Relaxed structures: MgCdSSe

In MgCdSSe, one S atom in 8 (next to 3 Cd and 1 Mg) was replaced by As or Sb. All runs used one cell of 32 atoms, in which the atoms and the lattice relaxed.

As substituting for S (next to 3 Cd and 1 Mg) in MgCdSSe (P3m1), 1 in 8, spin-polarized, relaxed in r2SCAN:
{"group": "P3m1", "cell": {"a": 8.373, "c": 13.717}, "sites": [["As", "1c", "2/3", "1/3", 0.0728], ["Cd", "1a", 0, 0, 0.0045], ["Cd", "1c", "2/3", "1/3", 0.7536], ["Cd", "3d", 0.165, 0.3301, 0.753], ["Cd", "3d", 0.5007, 0.0015, 0.9975], ["Mg", "1a", 0, 0, 0.4936], ["Mg", "1c", "2/3", "1/3", 0.2607], ["Mg", "3d", 0.0023, 0.5011, 0.4992], ["Mg", "3d", 0.1673, 0.3346, 0.243], ["S", "1a", 0, 0, 0.8178], ["S", "3d", 0.0019, 0.5009, 0.812], ["S", "3d", 0.1679, 0.3357, 0.0628], ["Se", "1a", 0, 0, 0.3049], ["Se", "1c", "2/3", "1/3", 0.5589], ["Se", "3d", 0.0061, 0.5031, 0.3117], ["Se", "3d", 0.1652, 0.3305, 0.5597]]}

As substituting for S (next to 3 Cd and 1 Mg) in MgCdSSe (P3m1), 1 in 8, spin-polarized, relaxed in PBEsol:
{"group": "P3m1", "cell": {"a": 8.322, "c": 13.645}, "sites": [["As", "1c", "2/3", "1/3", 0.0729], ["Cd", "1a", 0, 0, 0.0039], ["Cd", "1c", "2/3", "1/3", 0.7541], ["Cd", "3d", 0.165, 0.3301, 0.7543], ["Cd", "3d", 0.5012, 0.0025, 0.9969], ["Mg", "1a", 0, 0, 0.4936], ["Mg", "1c", "2/3", "1/3", 0.2616], ["Mg", "3d", 0.0029, 0.5014, 0.5], ["Mg", "3d", 0.1672, 0.3345, 0.2412], ["S", "1a", 0, 0, 0.8178], ["S", "3d", 0.0016, 0.5008, 0.812], ["S", "3d", 0.1679, 0.3358, 0.0604], ["Se", "1a", 0, 0, 0.3045], ["Se", "1c", "2/3", "1/3", 0.5602], ["Se", "3d", 0.0074, 0.5037, 0.312], ["Se", "3d", 0.165, 0.3299, 0.5617]]}

Sb substituting for S (next to 3 Cd and 1 Mg) in MgCdSSe (P3m1), 1 in 8, spin-polarized, relaxed in r2SCAN:
{"group": "P3m1", "cell": {"a": 8.405, "c": 13.789}, "sites": [["Cd", "1a", 0, 0, 0.0048], ["Cd", "1c", "2/3", "1/3", 0.7539], ["Cd", "3d", 0.0104, 0.5052, 0.9925], ["Cd", "3d", 0.1639, 0.3277, 0.7514], ["Mg", "1a", 0, 0, 0.4915], ["Mg", "1c", "2/3", "1/3", 0.2761], ["Mg", "3d", 0.0039, 0.502, 0.5013], ["Mg", "3d", 0.1677, 0.3354, 0.243], ["S", "1a", 0, 0, 0.8183], ["S", "3d", 0.0037, 0.5018, 0.8083], ["S", "3d", 0.1678, 0.3356, 0.0629], ["Sb", "1c", "2/3", "1/3", 0.0765], ["Se", "1a", 0, 0, 0.3034], ["Se", "1c", "2/3", "1/3", 0.5586], ["Se", "3d", 0.0101, 0.5051, 0.3149], ["Se", "3d", 0.1642, 0.3284, 0.5594]]}

Sb substituting for S (next to 3 Cd and 1 Mg) in MgCdSSe (P3m1), 1 in 8, spin-polarized, relaxed in PBEsol:
{"group": "P3m1", "cell": {"a": 8.353, "c": 13.709}, "sites": [["Cd", "1a", 0, 0, 0.0039], ["Cd", "1c", "2/3", "1/3", 0.7536], ["Cd", "3d", 0.0077, 0.5039, 0.992], ["Cd", "3d", 0.1639, 0.3279, 0.7529], ["Mg", "1a", 0, 0, 0.4912], ["Mg", "1c", "2/3", "1/3", 0.2794], ["Mg", "3d", 0.0053, 0.5026, 0.5021], ["Mg", "3d", 0.1675, 0.3351, 0.2406], ["S", "1a", 0, 0, 0.8182], ["S", "3d", 0.0029, 0.5014, 0.8083], ["S", "3d", 0.1678, 0.3357, 0.06], ["Sb", "1c", "2/3", "1/3", 0.0788], ["Se", "1a", 0, 0, 0.3026], ["Se", "1c", "2/3", "1/3", 0.5589], ["Se", "3d", 0.0123, 0.5062, 0.315], ["Se", "3d", 0.1637, 0.3275, 0.5614]]}
